Relaxed structures: ZnIn2S4

Sheets with different numbers of (0001) layers were taken from layered ZnIn2S4, stacked as in the bulk. Each sheet stands free in vacuum, and its atoms and in-plane lattice relaxed.

ZnIn2S4 (P63mc), relaxed in rev-vdW-DF2 (VASP):
{"group": "P6_3mc", "cell": {"a": 3.897, "c": 24.621}, "sites": [["In", "2b", "1/3", "2/3", 0.0942], ["In", "2b", "1/3", "2/3", 0.7565], ["S", "2a", 0, 0, 0.0501], ["S", "2a", 0, 0, 0.308], ["S", "2b", "1/3", "2/3", 0.1941], ["S", "2b", "1/3", "2/3", 0.9349], ["Zn", "2a", 0, 0, 0.4128]]}

ZnIn2S4 (P63mc), relaxed in LDA (CP2K):
{"group": "P6_3mc", "cell": {"a": 3.834, "c": 24.039}, "sites": [["In", "2b", "1/3", "2/3", 0.0933], ["In", "2b", "1/3", "2/3", 0.7569], ["S", "2a", 0, 0, 0.0483], ["S", "2a", 0, 0, 0.3094], ["S", "2b", "1/3", "2/3", 0.1946], ["S", "2b", "1/3", "2/3", 0.9356], ["Zn", "2a", 0, 0, 0.4125]]}

A sheet of ZnIn2S4 (P63mc), 1 layer, relaxed in rev-vdW-DF2 (VASP):
7
Lattice="3.8929 0 0 -1.9465 3.3714 0 0 0 22.4727" pbc="T T F"
S 0 0 6.413
In 1.946 1.124 7.565
S 1.946 1.124 9.986
In 0 2.248 11.588
S 0 0 12.819
Zn 0 0 15.631
S 0 2.248 15.964

A sheet of ZnIn2S4 (P63mc), 1 layer, relaxed in LDA (CP2K):
7
Lattice="3.8267 0 0 -1.9134 3.314 0 0 0 22.4727" pbc="T T F"
S 0 0 6.507
In 1.913 1.105 7.652
S 1.913 1.105 10.047
In 0 2.209 11.608
S 0 0 12.837
Zn 0 0 15.467
S 0 2.209 15.849

A sheet of ZnIn2S4 (P63mc), 2 layers, relaxed in rev-vdW-DF2 (VASP):
14
Lattice="3.8931 0 0 -1.9465 3.3715 0 0 0 34.782" pbc="T T F"
S 0 0 6.326
In 1.947 1.124 7.471
S 1.947 1.124 9.907
In 0 2.248 11.488
S 0 0 12.733
Zn 0 0 15.423
S 0 2.248 15.865
S 0 0 18.869
In 0 2.248 19.989
S 0 2.248 22.426
In 1.947 1.124 24
S 0 0 25.248
Zn 0 0 27.964
S 1.947 1.124 28.39

A sheet of ZnIn2S4 (P63mc), 2 layers, relaxed in LDA (CP2K):
14
Lattice="3.8277 0 0 -1.9138 3.3149 0 0 0 34.782" pbc="T T F"
S 0 0 6.59
In 1.914 1.105 7.725
S 1.914 1.105 10.137
In 0 2.21 11.675
S 0 0 12.919
Zn 0 0 15.472
S 0 2.21 15.944
S 0 0 18.777
In 0 2.21 19.889
S 0 2.21 22.303
In 1.914 1.105 23.833
S 0 0 25.08
Zn 0 0 27.641
S 1.914 1.105 28.114
